Computed properties of CTe3Se (Cm)

This crystal was built from CTe3S (Cm; itself made from As2Te3 by substitution) by replacing S by Se.

We optimised the atoms and lattice with plane-wave rev-vdW-DF2 in VASP, keeping the symmetry.

Computing times, on virtual CPUs of a shared server
Method | k-points | One run
rev-vdW-DF2 (VASP) | 10×10×3 | not given
MS2 (GPAW) | 10×10×3 | 13 min on 8 CPUs
One run is the wall time to compute the 10-atom cell from scratch, at fixed geometry with those k-points, plus any analysis of its bands, orbitals and charges, which differs between methods.

A machine-learned potential finds that this structure, once disturbed, distorts and gains at least 52 meV per atom. The density of states is a broadened average over interpolated bands, and can be 20% or more from the value at the Fermi level itself. The formation energy's elemental references include diamond-cubic C.

{"space_group": "Cm (No. 8)", "abc_angstrom": [13.583, 3.581, 11.012], "angles": [90, 107.01, 90], "sites": [["C", "2a", 0.364, 0, 0.614], ["C", "2a", 0.798, 0, 0.9106], ["Se", "2a", 0.61, 0, 0.4582], ["Se", "2a", 0.2078, 0, 0.1575], ["Te", "2a", 0.9917, 0, 0.2648], ["Te", "2a", 0.9581, 0, 0.6815], ["Te", "2a", 0.8103, 0, 0.3475], ["Te", "2a", 0.2176, 0, 0.6491], ["Te", "2a", 0.3932, 0, 0.9762], ["Te", "2a", 0.6494, 0, 0.9406]]}

In rev-vdW-DF2 it is unstable against its elements.

Property | rev-vdW-DF2
Formation energy (eV/atom) | 0.678
Volume per atom (Å³) | 25.61
Density of states at E_F (states/eV per atom) | 0.28

It has no band gap in rev-vdW-DF2.